Relaxed structures: PbNb6S16

Hydrostatic pressure was applied to PbNb6S16. The atoms and the lattice relaxed at each pressure.

PbNb6S16 (Amm2), unstable to distortion according to a learned potential, relaxed in HSE06:
{"group": "Amm2", "cell": {"a": 4.698, "b": 12.772, "c": 17.425}, "sites": [["Nb", "2b", 0.5, 0, 0.6022], ["Nb", "2b", 0.5, 0, 0.8047], ["Nb", "4e", 0.5, 0.1734, 0.1603], ["Nb", "4e", 0.5, 0.1912, 0.4163], ["Pb", "2a", 0, 0, 0.9943], ["S", "2a", 0, 0, 0.6078], ["S", "2a", 0, 0, 0.8318], ["S", "2b", 0.5, 0, 0.1124], ["S", "2b", 0.5, 0, 0.4605], ["S", "4d", 0, 0.1825, 0.1303], ["S", "4d", 0, 0.1907, 0.4028], ["S", "4e", 0.5, 0.1204, 0.2821], ["S", "4e", 0.5, 0.125, 0.9303], ["S", "4e", 0.5, 0.133, 0.718], ["S", "4e", 0.5, 0.1834, 0.5554]]}

PbNb6S16 (Amm2), at 1 GPa, relaxed in r2SCAN:
{"group": "Amm2", "cell": {"a": 4.716, "b": 12.735, "c": 17.336}, "sites": [["Nb", "2b", 0.5, 0, 0.6031], ["Nb", "2b", 0.5, 0, 0.8077], ["Nb", "4e", 0.5, 0.1745, 0.1599], ["Nb", "4e", 0.5, 0.191, 0.4143], ["Pb", "2a", 0, 0, 0.9952], ["S", "2a", 0, 0, 0.6078], ["S", "2a", 0, 0, 0.8296], ["S", "2b", 0.5, 0, 0.1126], ["S", "2b", 0.5, 0, 0.459], ["S", "4d", 0, 0.1834, 0.1299], ["S", "4d", 0, 0.1953, 0.4022], ["S", "4e", 0.5, 0.1151, 0.2823], ["S", "4e", 0.5, 0.1234, 0.9322], ["S", "4e", 0.5, 0.1349, 0.7197], ["S", "4e", 0.5, 0.1836, 0.5546]]}

PbNb6S16 (Amm2), at 1 GPa, relaxed in PBEsol:
{"group": "Amm2", "cell": {"a": 4.679, "b": 12.534, "c": 16.99}, "sites": [["Nb", "2b", 0.5, 0, 0.6068], ["Nb", "2b", 0.5, 0, 0.8125], ["Nb", "4e", 0.5, 0.1765, 0.1598], ["Nb", "4e", 0.5, 0.1905, 0.4118], ["Pb", "2a", 0, 0, 0.9997], ["S", "2a", 0, 0, 0.6102], ["S", "2a", 0, 0, 0.8241], ["S", "2b", 0.5, 0, 0.1144], ["S", "2b", 0.5, 0, 0.46], ["S", "4d", 0, 0.1822, 0.1226], ["S", "4d", 0, 0.1984, 0.4007], ["S", "4e", 0.5, 0.1047, 0.2824], ["S", "4e", 0.5, 0.1213, 0.9353], ["S", "4e", 0.5, 0.14, 0.7221], ["S", "4e", 0.5, 0.1827, 0.554]]}

PbNb6S16 (Amm2), at 1 GPa, relaxed in HSE06:
{"group": "Amm2", "cell": {"a": 4.679, "b": 12.689, "c": 17.245}, "sites": [["Nb", "2b", 0.5, 0, 0.6033], ["Nb", "2b", 0.5, 0, 0.8077], ["Nb", "4e", 0.5, 0.1739, 0.1609], ["Nb", "4e", 0.5, 0.1914, 0.4149], ["Pb", "2a", 0, 0, 0.9971], ["S", "2a", 0, 0, 0.6097], ["S", "2a", 0, 0, 0.831], ["S", "2b", 0.5, 0, 0.1139], ["S", "2b", 0.5, 0, 0.4596], ["S", "4d", 0, 0.1837, 0.1293], ["S", "4d", 0, 0.1975, 0.3967], ["S", "4e", 0.5, 0.1131, 0.2822], ["S", "4e", 0.5, 0.1233, 0.933], ["S", "4e", 0.5, 0.135, 0.7199], ["S", "4e", 0.5, 0.1829, 0.5544]]}

PbNb6S16 (Amm2), at 2 GPa, relaxed in r2SCAN:
{"group": "Amm2", "cell": {"a": 4.674, "b": 12.66, "c": 17.189}, "sites": [["Nb", "2b", 0.5, 0, 0.6042], ["Nb", "2b", 0.5, 0, 0.8122], ["Nb", "4e", 0.5, 0.1752, 0.1618], ["Nb", "4e", 0.5, 0.1912, 0.4137], ["Pb", "2a", 0, 0, 0.0005], ["S", "2a", 0, 0, 0.6119], ["S", "2a", 0, 0, 0.8283], ["S", "2b", 0.5, 0, 0.1149], ["S", "2b", 0.5, 0, 0.4583], ["S", "4d", 0, 0.1841, 0.1275], ["S", "4d", 0, 0.2065, 0.3901], ["S", "4e", 0.5, 0.1076, 0.2829], ["S", "4e", 0.5, 0.1218, 0.9359], ["S", "4e", 0.5, 0.1371, 0.7222], ["S", "4e", 0.5, 0.183, 0.5532]]}

PbNb6S16 (Amm2), at 2 GPa, relaxed in PBEsol:
{"group": "Amm2", "cell": {"a": 4.63, "b": 12.477, "c": 16.901}, "sites": [["Nb", "2b", 0.5, 0, 0.6074], ["Nb", "2b", 0.5, 0, 0.8157], ["Nb", "4e", 0.5, 0.1769, 0.1616], ["Nb", "4e", 0.5, 0.1904, 0.4117], ["Pb", "2a", 0, 0, 0.0033], ["S", "2a", 0, 0, 0.6154], ["S", "2a", 0, 0, 0.8254], ["S", "2b", 0.5, 0, 0.1162], ["S", "2b", 0.5, 0, 0.4593], ["S", "4d", 0, 0.1838, 0.1228], ["S", "4d", 0, 0.2118, 0.3865], ["S", "4e", 0.5, 0.0996, 0.2831], ["S", "4e", 0.5, 0.1205, 0.9385], ["S", "4e", 0.5, 0.141, 0.7241], ["S", "4e", 0.5, 0.1828, 0.5528]]}

PbNb6S16 (Amm2), at 2 GPa, relaxed in HSE06:
{"group": "Amm2", "cell": {"a": 4.65, "b": 12.612, "c": 17.096}, "sites": [["Nb", "2b", 0.5, 0, 0.6045], ["Nb", "2b", 0.5, 0, 0.8117], ["Nb", "4e", 0.5, 0.1748, 0.1619], ["Nb", "4e", 0.5, 0.1914, 0.414], ["Pb", "2a", 0, 0, 0.0014], ["S", "2a", 0, 0, 0.6125], ["S", "2a", 0, 0, 0.8286], ["S", "2b", 0.5, 0, 0.1155], ["S", "2b", 0.5, 0, 0.4591], ["S", "4d", 0, 0.1831, 0.1263], ["S", "4d", 0, 0.2049, 0.3897], ["S", "4e", 0.5, 0.1071, 0.2825], ["S", "4e", 0.5, 0.1218, 0.9359], ["S", "4e", 0.5, 0.1371, 0.722], ["S", "4e", 0.5, 0.1825, 0.5535]]}

PbNb6S16 (Amm2), at 4 GPa, relaxed in r2SCAN:
{"group": "Amm2", "cell": {"a": 4.628, "b": 12.551, "c": 17.012}, "sites": [["Nb", "2b", 0.5, 0, 0.605], ["Nb", "2b", 0.5, 0, 0.8154], ["Nb", "4e", 0.5, 0.1762, 0.1626], ["Nb", "4e", 0.5, 0.1913, 0.4124], ["Pb", "2a", 0, 0, 0.0045], ["S", "2a", 0, 0, 0.6151], ["S", "2a", 0, 0, 0.8283], ["S", "2b", 0.5, 0, 0.1159], ["S", "2b", 0.5, 0, 0.4578], ["S", "4d", 0, 0.185, 0.1256], ["S", "4d", 0, 0.2125, 0.3826], ["S", "4e", 0.5, 0.1018, 0.283], ["S", "4e", 0.5, 0.1212, 0.9387], ["S", "4e", 0.5, 0.1393, 0.7244], ["S", "4e", 0.5, 0.1827, 0.5522]]}

PbNb6S16 (Amm2), at 4 GPa, relaxed in PBEsol:
{"group": "Amm2", "cell": {"a": 4.587, "b": 12.385, "c": 16.75}, "sites": [["Nb", "2b", 0.5, 0, 0.6081], ["Nb", "2b", 0.5, 0, 0.8177], ["Nb", "4e", 0.5, 0.1775, 0.162], ["Nb", "4e", 0.5, 0.1906, 0.4108], ["Pb", "2a", 0, 0, 0.0053], ["S", "2a", 0, 0, 0.6182], ["S", "2a", 0, 0, 0.8264], ["S", "2b", 0.5, 0, 0.1165], ["S", "2b", 0.5, 0, 0.459], ["S", "4d", 0, 0.1855, 0.1216], ["S", "4d", 0, 0.2167, 0.3803], ["S", "4e", 0.5, 0.0959, 0.2833], ["S", "4e", 0.5, 0.1203, 0.9407], ["S", "4e", 0.5, 0.1426, 0.726], ["S", "4e", 0.5, 0.1826, 0.5521]]}

PbNb6S16 (Amm2), at 4 GPa, relaxed in HSE06:
{"group": "Amm2", "cell": {"a": 4.61, "b": 12.495, "c": 16.91}, "sites": [["Nb", "2b", 0.5, 0, 0.6055], ["Nb", "2b", 0.5, 0, 0.8151], ["Nb", "4e", 0.5, 0.1757, 0.1626], ["Nb", "4e", 0.5, 0.1912, 0.4125], ["Pb", "2a", 0, 0, 0.0047], ["S", "2a", 0, 0, 0.6152], ["S", "2a", 0, 0, 0.8279], ["S", "2b", 0.5, 0, 0.1164], ["S", "2b", 0.5, 0, 0.4586], ["S", "4d", 0, 0.1842, 0.1248], ["S", "4d", 0, 0.2108, 0.3828], ["S", "4e", 0.5, 0.1006, 0.2827], ["S", "4e", 0.5, 0.121, 0.9386], ["S", "4e", 0.5, 0.1393, 0.7242], ["S", "4e", 0.5, 0.1824, 0.5524]]}
